Orthorhombic SrCaMn4P4 from first principles

This crystal was derived from CaMn2P2 (I4/mmm) by replacing 50% of the Ca by Sr in an ordered pattern.

How was it computed?
Structure relaxed by PBEsol in our DFT code. Relaxed separately: the hybrid HSE06 (our DFT code).

Computing times, on virtual CPUs of a shared AMD EPYC server
Method | k-points | One run
PBEsol (our DFT code) | 6×7×7 | 2 min on 1 CPU
r2SCAN (our DFT code) | 6×7×7 | 1.9 min on 1 CPU
TASK (VASP) | 6×7×7 | not given
HSE06 (our DFT code) | 6×7×7 | 63 s on 16 CPUs
HSE06 (VASP) | 6×6×6 | not given
PBEsol+DMFT (w2dynamics) | 8×6×8 | not given
One run is the wall time to compute the 10-atom cell from scratch, at fixed geometry with those k-points, plus any analysis of its bands, orbitals and charges, which differs between methods. HSE06 (VASP) takes its exact exchange from every second k-point along each axis. DMFT's k-points and times are for primitive cells, which can have fewer atoms, and one run covers its bands and all the iterations of its loop.

PBEsol: This metal's shear constants change too much with the k-mesh or smearing to give. The formation energy's elemental references include antiferromagnetic fcc Mn and orthorhombic P. HSE06 tends to make a metal's bands too wide and its moments too large, so a GGA is often nearer to measurement. Bulk SrCaMn4P4 was computed with parallel spins. At its relaxed geometry under PBEsol, one antiparallel start ends about 15 meV per magnetic atom higher, and no other order was tried.

What does the calculation predict?
Method | Formation energy (eV/atom) | Spin moment per atom (μB) | Volume per atom (Å³)
PBEsol | −0.832 | 0.48 | 15.52
HSE06 | n/a | 1.93 | n/a

It has no band gap in PBEsol, and the states at the Fermi level are mainly Mn d. It has none in HSE06 either. Dynamical mean-field theory (PBEsol+DMFT in w2dynamics; U = 6 eV and J = 0.76 eV on Mn d; a static U of 2 eV on P p) describes the paramagnet at 600 K. Such results depend on U and J, and some true Mott insulators stay metals. The paramagnet is a metal whose quasiparticles are damped, so its mass enhancement is rough. It has a mass enhancement of 2.6 and unscreened d moments of up to 1.2 μB.

What is known of its stability?
At 0 K, the machine-learned potential MACE-MPA-0 finds no imaginary vibration in a supercell of 80 atoms. Its PBEsol energy of mixing from CaMn2P2 and SrMn2P2 in the I4/mmm structure is +19 meV/atom.

Where are the atoms?
The crystal is orthorhombic (Cmmm). Its primitive cell in JSON:
{"lattice_angstrom": [[-3.7844, 3.7844, 0.0], [-3.784, -3.784, 0.0], [-1.892, -1.892, 5.4189]], "species": ["P", "P", "P", "P", "Sr", "Ca", "Mn", "Mn", "Mn", "Mn"], "fractional": [[0.0, 0.6424, 0.7153], [0.5, 0.14, 0.72], [0.5, 0.86, 0.28], [0.0, 0.3576, 0.2847], [0.0, 0.0, 0.0], [0.5, 0.5, 0.0], [0.7475, 0.0, 0.5], [0.2525, 0.5, 0.5], [0.7475, 0.5, 0.5], [0.2525, 0.0, 0.5]]}